Relaxed structures: SnSe

In SnSe, every Sn atom was replaced by Mg or Pb. Each began in the structure of SnSe, and the atoms and the lattice relaxed within its symmetry.

PbSe (Fm-3m), held on the lattice of SnSe, relaxed in r2SCAN (VASP):
{"group": "Fm-3m", "cell": {"a": 6.016}, "sites": [["Pb", "4a", 0, 0, 0], ["Se", "4b", 0, 0, 0.5]]}

PbSe (Fm-3m), held on the lattice of SnSe, relaxed in LDA (CP2K):
{"group": "Fm-3m", "cell": {"a": 5.896}, "sites": [["Pb", "4a", 0, 0, 0], ["Se", "4b", 0, 0, 0.5]]}
